Computed properties of Hf2ZrSnS8 (C2/m)

Hf2ZrSnS8 was derived from HfSnS4 (Imma; itself made from SnS2 by substitution) by replacing 50% of the Sn by Zr in an ordered pattern.

PBE: plane-wave DFT (VASP), gave the structure
mBJ: DFT with a model potential (VASP), at the PBE geometry
PET-MAD-S 1.6: machine-learned potential, relaxed for itself

Computing times, on virtual CPUs of a shared server
Method | k-points | One run
PBE (VASP) | 5×5×5 | 5.7 min on 2 CPUs
mBJ (VASP) | 5×5×5 | 9.7 min on 6 CPUs
PET-MAD-S 1.6 | n/a | under 1 s on 1 CPU
One run is the wall time to compute the 12-atom cell from scratch, at fixed geometry with those k-points, plus any analysis of its bands, orbitals and charges, which differs between methods.

The formation energy's elemental references include the S8 molecule.

The crystal is monoclinic, C2/m (No. 12), with a = 12.811 Å, b = 7.347 Å, c = 7.462 Å, β = 125.2°. Its sites are S 8j (0.0054, 0.254, 0.258), 4i (0.2513, 0, 0.741), 4i (0.2535, 0, 0.265); Zr 2d (0, 1/2, 1/2); Sn 2b (0, 1/2, 0); Hf 4f (1/4, 1/4, 1/2). Hf has 6 S at 2.56 Å; Zr has 6 S at 2.58 to 2.59 Å; Sn has 6 S at 2.61 Å.

Property | Method and value
Band gap (eV) | PBE gives 0.00, mBJ gives 0.69
Formation energy (eV/atom) | PBE gives −1.216, PET-MAD-S 1.6 gives −1.482
Volume per atom (Å³) | PBE gives 23.91, PET-MAD-S 1.6 gives 23.51
Bulk modulus (GPa) | PET-MAD-S 1.6 gives 45

It has no band gap in PBE.

At 0 K, PET-MAD-S 1.6 finds no imaginary vibration at the zone centre. Its PBE energy of mixing from HfSnS4 and HfZrS4 in the Imma structure is +17 meV/atom.